W2TeO9 (Cm)

W2TeO9 was built from W2MoO9 (Cmmm; itself made from WO3 by substitution) by replacing Mo by Te, then rearranging the Te and W atoms into a pattern of space group Cm.

Method
We optimised the atoms and lattice with plane-wave PBE, keeping the symmetry. We then ran the hybrid HSEsol on the result.

Computing times, on virtual CPUs of a shared Intel Xeon (Granite Rapids) server
Method | k-points | One run
PBE | 3×3×3 | 3 min on 1 CPU
r2SCAN | 3×3×3 | 2.7 min on 4 CPUs
HSEsol | 2×2×2 | 13 min on 1 CPU
One run is the wall time to compute the 24-atom cell from scratch, at fixed geometry with those k-points, plus any analysis of its bands, orbitals and charges, which differs between methods.

Spin-orbit coupling is left out of the properties listed below, though the crystal holds Te and W.

Structure
The crystal is monoclinic, Cm (No. 8), with a = 14.776 Å, b = 7.636 Å, c = 7.468 Å, β = 120.2°. Its sites are O 2a (0.1032, 0, 0.420), 2a (0.6058, 0, 0.422), 2a (0.2896, 0, 0.786), 2a (0.7913, 0, 0.795), 2a (0.9014, 0, 0.608), 2a (0.3914, 0, 0.565), 2a (0.8959, 0, 0.216), 2a (0.3932, 0, 0.214), 4b (0.0008, 0.252, 0.504), 4b (0.2513, 0.249, 0.002), 4b (0.2504, 0.247, 0.502), 2a (0.1055, 0, 0.790), 2a (0.6087, 0, 0.790), 2a (0.7121, 0, 0.214), 2a (0.2104, 0, 0.207); Te 2a (0.9986, 0, 0.503), 2a (0.7509, 0, 0.503); W 2a (0.4981, 0, 0.499), 2a (0.2429, 0, 0.472), 2a (0.2541, 0, 0.981), 2a (0.7491, 0, 0.001).

Stability
At 0 K, the machine-learned potential PET-OMat-S finds it unstable, with imaginary vibration at the zone centre (down to 65i cm⁻¹).

Properties
Method | Band gap (eV) | Formation energy (eV/atom) | Volume per atom (Å³) | Harmonic-mean electron mass (m_e)
PBE | 1.42 | −1.670 | 15.17 | 0.554
HSEsol | 2.78 | n/a | n/a | n/a

In PBE the gap is direct in this ordered cell; the valence edge is mainly O p; the conduction edge is mainly O p, Te s and W d.